Relaxed structures: K5AuO2Te

In K5AuO2Te, every K atom was replaced by Li, Na or Rb. Each began in the structure of K5AuO2Te, and the atoms and the lattice relaxed within its symmetry.

K5AuO2Te (P4/mmm), relaxed in r2SCAN (VASP):
{"group": "P4/mmm", "cell": {"a": 5.385, "c": 9.243}, "sites": [["Au", "1b", 0, 0, 0.5], ["K", "1a", 0, 0, 0], ["K", "4i", 0, 0.5, 0.2606], ["O", "2g", 0, 0, 0.2829], ["Te", "1c", 0.5, 0.5, 0]]}

K5AuO2Te (P4/mmm), relaxed in PBEsol+D3 (GPAW):
{"group": "P4/mmm", "cell": {"a": 5.295, "c": 9.155}, "sites": [["Au", "1b", 0, 0, 0.5], ["K", "1a", 0, 0, 0], ["K", "4i", 0, 0.5, 0.2602], ["O", "2g", 0, 0, 0.2804], ["Te", "1c", 0.5, 0.5, 0]]}

Li5AuO2Te (P4/mmm), relaxed in PBEsol (VASP):
{"group": "P4/mmm", "cell": {"a": 4.028, "c": 8.3}, "sites": [["Au", "1b", 0, 0, 0.5], ["Li", "1a", 0, 0, 0], ["Li", "4i", 0, 0.5, 0.2362], ["O", "2g", 0, 0, 0.2589], ["Te", "1c", 0.5, 0.5, 0]]}

Na5AuO2Te (P4/mmm), relaxed in PBEsol (VASP):
{"group": "P4/mmm", "cell": {"a": 4.707, "c": 8.663}, "sites": [["Au", "1b", 0, 0, 0.5], ["Na", "1a", 0, 0, 0], ["Na", "4i", 0, 0.5, 0.2501], ["O", "2g", 0, 0, 0.2697], ["Te", "1c", 0.5, 0.5, 0]]}

Rb5AuO2Te (P4/mmm), relaxed in PBEsol+D3 (GPAW):
{"group": "P4/mmm", "cell": {"a": 5.576, "c": 9.406}, "sites": [["Au", "1b", 0, 0, 0.5], ["O", "2g", 0, 0, 0.2861], ["Rb", "1a", 0, 0, 0], ["Rb", "4i", 0, 0.5, 0.2644], ["Te", "1c", 0.5, 0.5, 0]]}

Rb5AuO2Te (P4/mmm), held on the lattice of K5AuO2Te, relaxed in r2SCAN (VASP):
{"group": "P4/mmm", "cell": {"a": 5.385, "c": 9.243}, "sites": [["Au", "1b", 0, 0, 0.5], ["O", "2g", 0, 0, 0.2853], ["Rb", "1a", 0, 0, 0], ["Rb", "4i", 0, 0.5, 0.2652], ["Te", "1c", 0.5, 0.5, 0]]}

Rb5AuO2Te (P4/mmm), held on the lattice of K5AuO2Te, relaxed in PBEsol (VASP):
{"group": "P4/mmm", "cell": {"a": 5.354, "c": 9.172}, "sites": [["Au", "1b", 0, 0, 0.5], ["O", "2g", 0, 0, 0.2846], ["Rb", "1a", 0, 0, 0], ["Rb", "4i", 0, 0.5, 0.2643], ["Te", "1c", 0.5, 0.5, 0]]}
